Orthorhombic Ca2AlSi from first principles

This crystal was built from Ca2GaSi (Amm2) by replacing Ga by Al.

r2SCAN: meta-GGA DFT (our DFT code), gave the structure
PBEsol: plane-wave DFT (our DFT code), relaxed for itself

Computing times, on virtual CPUs of a shared AMD EPYC server
Method | k-points | One run
r2SCAN (our DFT code) | 9×9×9 | 57 s on 1 CPU
PBEsol (our DFT code) | 9×9×9 | 24 s on 1 CPU
SCAN (VASP) | 9×9×9 | not given
HSE06 (our DFT code) | 7×7×7 | 64 s on 2 CPUs
HISS (our DFT code) | 7×7×7 | 67 s on 2 CPUs
One run is the wall time to compute the 4-atom cell from scratch, at fixed geometry with those k-points, plus any analysis of its bands, orbitals and charges, which differs between methods.

The plasma energy is the unscreened one, from the bands' slopes on the Fermi surface, which was sampled on a fine grid of its own, and not on the k-mesh. It is not the plasmon's energy, which is shifted by transitions between bands. Among metals that have been measured, Drude fits to optical data mostly come within 10% of such values for simple and noble metals. They are up to about 40% lower for transition metals and their compounds, and lower still for strongly correlated ones. The mean over directions is a root mean square. The resistivity is only the part that phonons cause in a perfect, ordered crystal, by the Boltzmann equation with harmonic phonons and no thermal expansion. In tests, half of 74 compounds measured 1.1 to 2 times r2SCAN's value, or 1.2 to 2.1 times PBEsol's, in part from their defects. A quarter measured more, carbides often several times as much, and a few about a third less than was computed. The mean over directions is the inverse of the mean conductivity, and is near a polycrystal's value.

{"space_group": "Amm2 (No. 38)", "abc_angstrom": [4.13, 4.501, 11.195], "angles": [90, 90, 90], "sites": [["Si", "2b", 0.5, 0, 0.4287], ["Ca", "2a", 0, 0, 0.9993], ["Ca", "2b", 0.5, 0, 0.7159], ["Al", "2a", 0, 0, 0.2973]]}

Property | Method and value
Formation energy (eV/atom) | r2SCAN gives −0.475, PBEsol gives −0.426
Volume per atom (Å³) | r2SCAN gives 26.02, PBEsol gives 25.24
Resistivity from phonons at 300 K (mean over directions), in μΩ cm | r2SCAN gives 34.9, PBEsol gives 37.1
Drude plasma energy (mean over directions), in eV | r2SCAN gives 2.57, PBEsol gives 2.57

It has no band gap in r2SCAN. It has none in HSE06 or HISS either. r2SCAN-L in the program VASP has no result, as it failed a test of convergence.

At 0 K, r2SCAN finds no imaginary vibration in a supercell of 108 atoms.